Orthorhombic Na5VO4 from first principles

The starting structure is Materials Project mp-1101696.

VASP relaxed the atoms and the lattice in PBE+U, with PBE PAW potentials (O, Na_pv, V_pv), a 520 eV cutoff, Gaussian smearing of 0.05 eV, U = 3.25 eV on V d and 3×3×4 k-points along the computed cell's own vectors. r2SCAN was run once at that geometry, with no U, from the same starting spins. The spins are collinear and spin–orbit coupling is left out, so no moment has an orbital part. An atom's moment is the part within a sphere round it, so the atoms' moments needn't add up to the cell's. In a test, such moments on V to Ni lay typically 0.2 to 0.4 μB from measured ordered moments. In a test, a search of spin orders like the one below ended with antiparallel spins for three in four known antiferromagnets, and with parallel ones for seven in eight ferromagnets.

Computing times, on virtual CPUs of a shared Intel Xeon server
Method | k-points | Work | Runs | Total CPU time
PBE+U (VASP) | 3×3×4 | 1 cell of 20 atoms, relaxed | 3 | 31 min
r2SCAN (VASP) | 3×3×4 | 1 cell of 20 atoms, fixed geometry | 1 | 26 min
A total includes any relaxation, mostly from another method's geometry, and further runs for band edges, spin states, other properties or references, whose cells and meshes can differ.

The PBE+U formation energy is against the pure elements, each relaxed by the same method but with no U on V. It includes the fitted corrections of Wang et al. (2021) that the Materials Project uses: −0.687 eV for each O and −1.700 eV for each V. In a test on known compounds, such values lay typically 0.05 eV per atom from measured enthalpies, and over 0.18 in one case of ten. It doesn't show whether the crystal is stable against other compounds.

The crystal is orthorhombic, Pmmn (No. 59, origin choice 1), with a = 7.311 Å, b = 7.521 Å, c = 5.470 Å. These and the sites are of the conventional cell, and the computed one has 20 atoms.

Element | Site | Position | Spin moment in PBE+U (μB) | Spin moment in r2SCAN (μB)
O | 4e | 0, 0.2215, 0.0275 | 0.00 | 0.01
O | 4f | 0.2263, 0, 0.4084 | 0.00 | 0.01
Na | 2b | 1/2, 0, 0.1867 | 0.00 | 0.00
Na | 8g | 0.2613, 0.3064, 0.2569 | 0.00 | 0.00
V | 2a | 0, 0, 0.2195 | 1.86 | 1.76

Property | Method and value
Net spin moment of the 20-atom cell | PBE+U gives 4.00 μB, r2SCAN gives 3.94 μB
Formation energy | PBE+U gives −1.809 eV/atom
Volume | PBE+U gives 15.04 Å³ per atom

In PBE+U the state given has parallel spins, and a gap at the computed k-points. Its spins started with sizes of 3 μB on V. The crystal was first relaxed from a start with parallel spins, and one other pattern of signs was then tried at that geometry. The first state is the one given. The other had antiparallel spins that cancel, and lay within 1 meV per atom of V of it, above or below. So small a difference leaves the true order open. The relaxation kept the symmetry of the atoms and their starting spins. Any distortions of under 0.02 Å were then averaged out.